Relaxed structures: Sr3Ga

In Sr3Ga, every Sr atom was replaced by Ca or Eu. Each began in the structure of Sr3Ga, and the atoms and the lattice relaxed within its symmetry.

Sr3Ga (Fm-3m), relaxed in LDA (GPAW):
{"group": "Fm-3m", "cell": {"a": 8.151}, "sites": [["Ga", "4a", 0, 0, 0], ["Sr", "4b", 0, 0, 0.5], ["Sr", "8c", 0.25, 0.25, 0.25]]}

Sr3Ga (Fm-3m), relaxed in r2SCAN (GPAW):
{"group": "Fm-3m", "cell": {"a": 8.455}, "sites": [["Ga", "4a", 0, 0, 0], ["Sr", "4b", 0, 0, 0.5], ["Sr", "8c", 0.25, 0.25, 0.25]]}

Ca3Ga (Fm-3m), unstable to distortion according to a learned potential, relaxed in LDA (GPAW):
{"group": "Fm-3m", "cell": {"a": 7.609}, "sites": [["Ca", "4b", 0, 0, 0.5], ["Ca", "8c", 0.25, 0.25, 0.25], ["Ga", "4a", 0, 0, 0]]}

Ca3Ga (Fm-3m), held on the lattice of Sr3Ga, relaxed in PBEsol (VASP):
{"group": "Fm-3m", "cell": {"a": 8.321}, "sites": [["Ca", "4b", 0, 0, 0.5], ["Ca", "8c", 0.25, 0.25, 0.25], ["Ga", "4a", 0, 0, 0]]}
